Crystal record: InBSb2 (P-4m2)

InBSb2 was built from InGaSb2 (P-4m2; itself made from GaSb by substitution) by replacing Ga by B.

How was it computed?
Structure relaxed by PBE in a DFT program. Relaxed separately: the machine-learned potential PET-MAD-S 1.6.

Computing times, on virtual CPUs of a shared Intel Xeon (Granite Rapids) server
Method | k-points | One run
PBE | 8×8×6 | 41 s on 1 CPU
HSE06 | 5×5×3 | 2 min on 1 CPU
PET-MAD-S 1.6 | n/a | under 1 s on 1 CPU
One run is the wall time to compute the 4-atom cell from scratch, at fixed geometry with those k-points, plus any analysis of its bands, orbitals and charges, which differs between methods.

The density of states is a broadened average over interpolated bands, and can be 20% or more from the value at the Fermi level itself. The orbitals' densities at the program's own Fermi level add up to more than the PBE density of states. Two such values in three are over 10% too low, and some by half. The hardness isn't simulated, but is estimated as 0.151 times the shear modulus, by Teter's empirical rule. In tests on known covalent crystals, that was typically within 20% of the measured hardness, and at times 50% off. It leaves out the hardening of real samples by alloying, dopants and other defects.

Where are the atoms?
Tetragonal, P-4m2 (No. 115), with a = 4.114 Å, c = 6.257 Å
B 1a (0, 0, 0)
In 1c (1/2, 1/2, 1/2)
Sb 2g (0, 1/2, 0.198)

What is known of its stability?
At 0 K, PBE finds no imaginary vibration at the zone centre. In PBE it is unstable against its elements.

What does the calculation predict?
Property | PBE | PET-MAD-S 1.6
Formation energy (eV/atom) | 0.386 | 0.287
Volume per atom (Å³) | 26.48 | 25.55
Bulk modulus (GPa) | 55 | 62
Vickers hardness estimate (GPa) | 3.9 | 4.6
Density of states at E_F (states/eV per atom) | 0.14 | n/a
Shear modulus (GPa) | 26 | 30
Debye temperature from elasticity (K) | 236 | 254
Highest phonon at Γ (cm⁻¹) | 469 | 509

It has no band gap in PBE.